Relaxed structures: VW2TaS8

One point defect at a time was put into VW2TaS8: W vacancy (site 1 of 2); W vacancy (site 2 of 2); O interstitial. The perfect cell has 36 atoms. Its lattice was held, and the atoms relaxed.

VW2TaS8 (P3m1), spin-polarized, relaxed in rVV10:
{"group": "P3m1", "cell": {"a": 3.253, "c": 24.619}, "sites": [["S", "1b", "1/3", "2/3", 0.3117], ["S", "1b", "1/3", "2/3", 0.4393], ["S", "1b", "1/3", "2/3", 0.8142], ["S", "1b", "1/3", "2/3", 0.9347], ["S", "1c", "2/3", "1/3", 0.0576], ["S", "1c", "2/3", "1/3", 0.1886], ["S", "1c", "2/3", "1/3", 0.5632], ["S", "1c", "2/3", "1/3", 0.6908], ["Ta", "1b", "1/3", "2/3", 0.123], ["V", "1c", "2/3", "1/3", 0.8745], ["W", "1b", "1/3", "2/3", 0.627], ["W", "1c", "2/3", "1/3", 0.3755]]}

VW2TaS8 (P3m1), spin-polarized, relaxed in r2SCAN+D3(BJ) (doubtful):
{"group": "P3m1", "cell": {"a": 3.209, "c": 24.498}, "sites": [["S", "1b", "1/3", "2/3", 0.3123], ["S", "1b", "1/3", "2/3", 0.4385], ["S", "1b", "1/3", "2/3", 0.8148], ["S", "1b", "1/3", "2/3", 0.9347], ["S", "1c", "2/3", "1/3", 0.0584], ["S", "1c", "2/3", "1/3", 0.188], ["S", "1c", "2/3", "1/3", 0.5636], ["S", "1c", "2/3", "1/3", 0.6898], ["Ta", "1b", "1/3", "2/3", 0.1231], ["V", "1c", "2/3", "1/3", 0.8748], ["W", "1b", "1/3", "2/3", 0.6267], ["W", "1c", "2/3", "1/3", 0.3754]]}

A neutral W vacancy (site 1 of 2) in VW2TaS8 (P3m1), 36-atom cell, spin-polarized, relaxed in rVV10:
35
Lattice="0 5.6346 0 -4.8797 -2.8173 0 0 0 24.6186" pbc="T T T"
S -3.253 -1.878 1.614
S -1.627 0.939 1.612
S 0 3.756 1.61
V -3.254 1.878 3.095
V 0 1.879 3.095
V -1.626 4.694 3.095
S -3.253 -1.878 4.587
S -1.627 0.939 4.578
S 0 3.756 4.584
S -1.607 -0.846 7.653
S -3.182 1.814 7.653
S -0.091 1.848 7.653
W 0 3.756 8.85
W -1.627 0.939 9.513
S -3.324 1.819 10.709
S -0.016 1.969 10.709
S -1.54 4.663 10.709
S -3.253 -1.878 13.781
S -1.627 0.939 13.782
S 0 3.756 13.787
W -1.626 -0.939 15.354
W -3.253 1.878 15.354
W 0 1.878 15.354
S -3.253 -1.878 16.923
S -1.627 0.939 16.924
S 0 3.756 16.925
S -1.627 -0.939 19.968
S -3.253 1.878 19.968
S 0 1.878 19.968
Ta -3.253 -1.878 21.583
Ta -1.627 0.939 21.583
Ta 0 3.756 21.583
S -1.626 -0.939 23.194
S -3.253 1.878 23.194
S 0 1.878 23.194

A neutral W vacancy (site 1 of 2) in VW2TaS8 (P3m1), 36-atom cell, spin-polarized, relaxed in r2SCAN+D3(BJ) (doubtful):
35
Lattice="0 5.5584 0 -4.8137 -2.7792 0 0 0 24.4979" pbc="T T T"
S -3.209 -1.853 1.61
S -1.604 0.926 1.609
S 0 3.705 1.608
V -3.21 1.852 3.076
V 0 1.854 3.076
V -1.604 4.631 3.076
S -3.209 -1.853 4.55
S -1.604 0.926 4.541
S 0 3.705 4.548
S -1.577 -0.83 7.631
S -3.139 1.781 7.631
S -0.097 1.828 7.631
W 0 3.705 8.822
W -1.604 0.926 9.457
S -3.279 1.786 10.644
S -0.023 1.947 10.644
S -1.512 4.604 10.644
S -3.209 -1.853 13.733
S -1.604 0.926 13.733
S 0 3.705 13.739
W -1.605 -0.926 15.282
W -3.209 1.853 15.282
W 0 1.853 15.282
S -3.209 -1.853 16.826
S -1.604 0.926 16.827
S 0 3.705 16.828
S -1.605 -0.927 19.887
S -3.209 1.853 19.887
S 0 1.853 19.887
Ta -3.209 -1.853 21.477
Ta -1.604 0.926 21.477
Ta 0 3.705 21.477
S -1.604 -0.926 23.063
S -3.209 1.853 23.063
S 0 1.853 23.063

A neutral W vacancy (site 2 of 2) in VW2TaS8 (P3m1), 36-atom cell, spin-polarized, relaxed in rVV10:
35
Lattice="0 5.6346 0 -4.8797 -2.8173 0 0 0 24.6186" pbc="T T T"
S -3.267 -1.875 1.618
S -1.64 0.942 1.618
S -0.013 3.759 1.618
V -1.64 -0.936 3.103
V -3.267 1.881 3.103
V -0.013 1.881 3.103
S -3.267 -1.875 4.587
S -1.64 0.942 4.587
S -0.013 3.759 4.587
S -1.64 -0.936 7.636
S -3.267 1.881 7.637
S -0.013 1.881 7.638
W -3.266 -1.876 9.206
W -1.64 0.942 9.206
W -0.013 3.76 9.206
S -1.64 -0.936 10.773
S -3.267 1.881 10.778
S -0.013 1.881 10.78
S -1.655 0.85 13.858
S -3.179 3.792 13.858
S -0.085 3.819 13.858
W -3.267 1.881 15.052
W -1.64 -0.936 15.718
S -4.82 1.008 16.914
S -1.733 0.972 16.914
S -3.246 3.664 16.914
S -1.64 -0.936 19.968
S -3.267 1.881 19.97
S -0.013 1.881 19.964
Ta -3.266 -1.876 21.582
Ta -1.64 0.942 21.582
Ta -0.013 3.76 21.582
S -1.64 -0.936 23.192
S -3.267 1.881 23.194
S -0.013 1.881 23.191

A neutral W vacancy (site 2 of 2) in VW2TaS8 (P3m1), 36-atom cell, spin-polarized, relaxed in r2SCAN+D3(BJ) (doubtful):
35
Lattice="0 5.5584 0 -4.8137 -2.7792 0 0 0 24.4979" pbc="T T T"
S -3.222 -1.85 1.608
S -1.618 0.929 1.608
S -0.013 3.708 1.608
V -1.618 -0.923 3.076
V -3.222 1.856 3.076
V -0.013 1.856 3.076
S -3.222 -1.85 4.545
S -1.618 0.929 4.545
S -0.013 3.708 4.545
S -1.618 -0.923 7.62
S -3.222 1.856 7.62
S -0.013 1.856 7.621
W -3.222 -1.85 9.166
W -1.618 0.929 9.166
W -0.013 3.709 9.166
S -1.618 -0.923 10.709
S -3.222 1.856 10.715
S -0.013 1.856 10.715
S -1.641 0.835 13.807
S -3.128 3.736 13.807
S -0.084 3.776 13.807
W -3.222 1.856 14.996
W -1.618 -0.923 15.632
S -4.756 1.001 16.821
S -1.716 0.955 16.821
S -3.195 3.611 16.821
S -1.618 -0.923 19.889
S -3.222 1.856 19.892
S -0.013 1.856 19.886
Ta -3.222 -1.85 21.479
Ta -1.618 0.929 21.479
Ta -0.013 3.709 21.479
S -1.618 -0.923 23.065
S -3.222 1.856 23.067
S -0.013 1.856 23.064

A neutral O interstitial in VW2TaS8 (P3m1), 36-atom cell, spin-polarized, relaxed in rVV10:
{"group": "P31m", "cell": {"a": 5.635, "c": 24.619}, "sites": [["O", "1a", 0, 0, 0.6246], ["S", "3c", 0, 0.333, 0.4351], ["S", "3c", 0, 0.333, 0.8131], ["S", "3c", 0, 0.3332, 0.3077], ["S", "3c", 0, 0.3333, 0.9441], ["S", "3c", 0, 0.6497, 0.6919], ["S", "3c", 0, 0.6503, 0.5569], ["S", "3c", 0, 0.6667, 0.1858], ["S", "3c", 0, 0.6667, 0.0654], ["Ta", "3c", 0, 0.6666, 0.8787], ["V", "3c", 0, 0.3333, 0.1256], ["W", "3c", 0, 0.3471, 0.6244], ["W", "3c", 0, 0.6666, 0.3714]]}

A neutral O interstitial in VW2TaS8 (P3m1), 36-atom cell, spin-polarized, relaxed in r2SCAN+D3(BJ) (doubtful):
{"group": "P31m", "cell": {"a": 5.558, "c": 24.498}, "sites": [["O", "1a", 0, 0, 0.6247], ["S", "3c", 0, 0.333, 0.4347], ["S", "3c", 0, 0.333, 0.8136], ["S", "3c", 0, 0.3333, 0.3086], ["S", "3c", 0, 0.3333, 0.9432], ["S", "3c", 0, 0.6504, 0.6912], ["S", "3c", 0, 0.6507, 0.5578], ["S", "3c", 0, 0.6667, 0.1853], ["S", "3c", 0, 0.6667, 0.0655], ["Ta", "3c", 0, 0.6664, 0.8785], ["V", "3c", 0, 0.3333, 0.1253], ["W", "3c", 0, 0.3467, 0.6245], ["W", "3c", 0, 0.6666, 0.3716]]}
